Relaxed structures: PbCdS2

Films of PbCdS2 with (10-10) faces were cut to different thicknesses. Each has the bulk's composition, and bare surfaces. Indices refer to the conventional cell of the ordered crystal (R-3m). The in-plane lattice was held at the bulk's, and all atoms relaxed.

The (10-10) surface of PbCdS2 (R-3m), 3.5 Å film, relaxed in PBEsol (Quantum ESPRESSO):
12
Lattice="19.5276 0 0 0 3.9995 0 0 0 15.3093" pbc="T T F"
Pb 5.872 1.822 5
S 7.784 3.822 5.286
Cd 8.974 1.822 6.399
S 4.826 1.822 7.308
S 10.992 1.822 7.598
S 14.9 1.822 7.712
Cd 3.182 3.822 7.655
Pb 12.946 3.822 7.655
S 1.538 1.822 8.002
Cd 16.918 1.822 8.91
S 18.109 3.822 10.023
Pb 0.493 1.822 10.31

The (10-10) surface of PbCdS2 (R-3m), 4.6 Å film, relaxed in PBEsol (Quantum ESPRESSO):
16
Lattice="19.5276 0 0 0 3.9995 0 0 0 16.464" pbc="T T F"
S 2.687 1.822 6.624
S 16.654 3.822 6.566
Pb 5.907 1.822 6.665
Pb 19.34 1.822 6.93
S 7.745 3.822 7.241
Cd 15.302 1.822 7.267
S 12.712 1.822 7.686
Cd 2.716 3.822 8.08
Cd 10.158 1.822 8.384
S 0.162 3.822 8.778
S 5.129 1.822 9.223
Cd 17.1 3.822 9.197
Pb 13.061 3.822 9.534
Pb 6.967 3.822 9.799
S 10.187 3.822 9.84
S 15.747 1.822 9.898

The (10-10) surface of PbCdS2 (R-3m), 5.8 Å film, relaxed in PBEsol (Quantum ESPRESSO):
20
Lattice="19.5276 0 0 0 3.9995 0 0 0 17.6187" pbc="T T F"
S 10.256 1.822 6.442
Pb 12.083 3.822 6.399
Cd 16.824 1.822 6.751
S 18.302 3.822 6.796
S 14.459 1.822 7.413
S 2.518 1.822 7.463
Pb 5.931 1.822 7.682
S 7.57 3.822 8.505
Cd 3.303 3.822 8.705
Cd 9.692 1.822 8.809
Pb 19.455 1.822 8.809
Cd 16.08 3.822 8.913
S 11.813 3.822 9.114
Pb 13.452 1.822 9.937
S 4.924 1.822 10.205
S 16.865 1.822 10.155
S 1.081 3.822 10.823
Cd 2.559 1.822 10.868
S 9.127 1.822 11.176
Pb 7.301 3.822 11.219

The (10-10) surface of PbCdS2 (R-3m), 6.9 Å film, relaxed in PBEsol (Quantum ESPRESSO):
24
Lattice="19.5276 0 0 0 3.9995 0 0 0 18.7733" pbc="T T F"
S 11.389 1.822 6.112
S 2.694 1.822 6.384
S 17.706 3.822 6.916
Pb 6.681 1.822 7.15
Pb 12.922 3.822 7.093
Cd 3.41 3.822 7.714
Pb 0.35 1.822 7.803
Cd 16.653 1.822 7.92
S 8.156 3.822 8.229
Cd 10.266 1.822 8.316
S 4.894 1.822 9.139
S 14.473 1.822 9.182
S 1.471 3.822 9.634
S 11.42 3.822 9.592
S 17.737 1.822 10.545
Cd 15.627 3.822 10.458
Cd 9.24 3.822 10.854
Pb 6.014 3.822 10.97
Cd 2.955 1.822 11.06
Pb 19.211 3.822 11.624
Pb 12.971 1.822 11.681
S 8.186 1.822 11.858
S 3.671 3.822 12.389
S 14.503 3.822 12.661
